Relaxed structures: AgZn5Ga4

One point defect at a time was put into AgZn5Ga4: Ag vacancy; N interstitial. The perfect cell has 40 atoms. Its lattice was held, and the atoms relaxed.

AgZn5Ga4 (R-3m), relaxed in r2SCAN:
{"group": "R-3m", "cell": {"a": 2.985, "c": 62.134}, "sites": [["Ag", "3a", 0, 0, 0], ["Ga", "6c", 0, 0, 0.1995], ["Ga", "6c", 0, 0, 0.4009], ["Zn", "3b", 0, 0, 0.5], ["Zn", "6c", 0, 0, 0.101], ["Zn", "6c", 0, 0, 0.2993]]}

AgZn5Ga4 (R-3m), relaxed in PBEsol:
{"group": "R-3m", "cell": {"a": 2.965, "c": 62.034}, "sites": [["Ag", "3a", 0, 0, 0], ["Ga", "6c", 0, 0, 0.1996], ["Ga", "6c", 0, 0, 0.4005], ["Zn", "3b", 0, 0, 0.5], ["Zn", "6c", 0, 0, 0.1008], ["Zn", "6c", 0, 0, 0.2996]]}

A neutral Ag vacancy in AgZn5Ga4 (R-3m), 40-atom cell, relaxed in r2SCAN (doubtful: the cell, or its vacuum, may be too small for this result):
{"group": "R-3m", "cell": {"a": 5.97, "c": 62.134}, "sites": [["Ag", "9e", 0, 0.5, 0], ["Ga", "6c", 0, 0, 0.2], ["Ga", "6c", 0, 0, 0.399], ["Ga", "18h", 0.0017, 0.5009, 0.8005], ["Ga", "18h", 0.0028, 0.5014, 0.4004], ["Zn", "3b", 0, 0, 0.5], ["Zn", "6c", 0, 0, 0.1005], ["Zn", "6c", 0, 0, 0.3001], ["Zn", "9d", 0, 0.5, 0.5], ["Zn", "18h", 0.0091, 0.5046, 0.1005], ["Zn", "18h", 0.0232, 0.5116, 0.699]]}

A neutral Ag vacancy in AgZn5Ga4 (R-3m), 40-atom cell, relaxed in PBEsol (doubtful: the cell, or its vacuum, may be too small for this result):
{"group": "R-3m", "cell": {"a": 5.931, "c": 62.034}, "sites": [["Ag", "9e", 0, 0.5, 0], ["Ga", "6c", 0, 0, 0.2001], ["Ga", "6c", 0, 0, 0.3985], ["Ga", "18h", 0.0012, 0.5006, 0.8003], ["Ga", "18h", 0.0016, 0.5008, 0.4], ["Zn", "3b", 0, 0, 0.5], ["Zn", "6c", 0, 0, 0.1003], ["Zn", "6c", 0, 0, 0.3003], ["Zn", "9d", 0, 0.5, 0.5], ["Zn", "18h", 0.0084, 0.5042, 0.1002], ["Zn", "18h", 0.024, 0.512, 0.6985]]}

A neutral N interstitial in AgZn5Ga4 (R-3m), 40-atom cell, relaxed in r2SCAN:
{"group": "R3m", "cell": {"a": 5.97, "c": 62.134}, "sites": [["Ag", "3a", 0, 0, 0.4978], ["Ag", "9b", 0.171, 0.342, 0.8312], ["Ga", "3a", 0, 0, 0.0984], ["Ga", "3a", 0, 0, 0.3019], ["Ga", "3a", 0, 0, 0.6996], ["Ga", "3a", 0, 0, 0.9047], ["Ga", "9b", 0.1678, 0.3356, 0.2349], ["Ga", "9b", 0.1688, 0.3376, 0.6336], ["Ga", "9b", 0.1693, 0.3387, 0.431], ["Ga", "9b", 0.1693, 0.3387, 0.0319], ["N", "3a", 0, 0, 0.8738], ["Zn", "3a", 0, 0, 0.2008], ["Zn", "3a", 0, 0, 0.3983], ["Zn", "3a", 0, 0, 0.6013], ["Zn", "3a", 0, 0, 0.7985], ["Zn", "3a", 0, 0, 0.9999], ["Zn", "9b", 0.0347, 0.5174, 0.1994], ["Zn", "9b", 0.1702, 0.3404, 0.1306], ["Zn", "9b", 0.1714, 0.3427, 0.7314], ["Zn", "9b", 0.173, 0.346, 0.3331], ["Zn", "9b", 0.1759, 0.3517, 0.9346]]}

A neutral N interstitial in AgZn5Ga4 (R-3m), 40-atom cell, relaxed in PBEsol:
{"group": "R3m", "cell": {"a": 5.931, "c": 62.034}, "sites": [["Ag", "3a", 0, 0, 0.9976], ["Ag", "9b", 0.1701, 0.3402, 0.3313], ["Ga", "3a", 0, 0, 0.1997], ["Ga", "3a", 0, 0, 0.4052], ["Ga", "3a", 0, 0, 0.5985], ["Ga", "3a", 0, 0, 0.8019], ["Ga", "9b", 0.1675, 0.3351, 0.7344], ["Ga", "9b", 0.1681, 0.3361, 0.1335], ["Ga", "9b", 0.1683, 0.3365, 0.532], ["Ga", "9b", 0.1683, 0.3367, 0.9314], ["N", "3a", 0, 0, 0.3743], ["Zn", "3a", 0, 0, 0.1009], ["Zn", "3a", 0, 0, 0.2986], ["Zn", "3a", 0, 0, 0.4998], ["Zn", "3a", 0, 0, 0.7001], ["Zn", "3a", 0, 0, 0.8983], ["Zn", "9b", 0.0332, 0.5166, 0.6988], ["Zn", "9b", 0.1682, 0.3363, 0.6309], ["Zn", "9b", 0.1701, 0.3403, 0.2316], ["Zn", "9b", 0.1721, 0.3443, 0.8332], ["Zn", "9b", 0.1762, 0.3524, 0.4346]]}
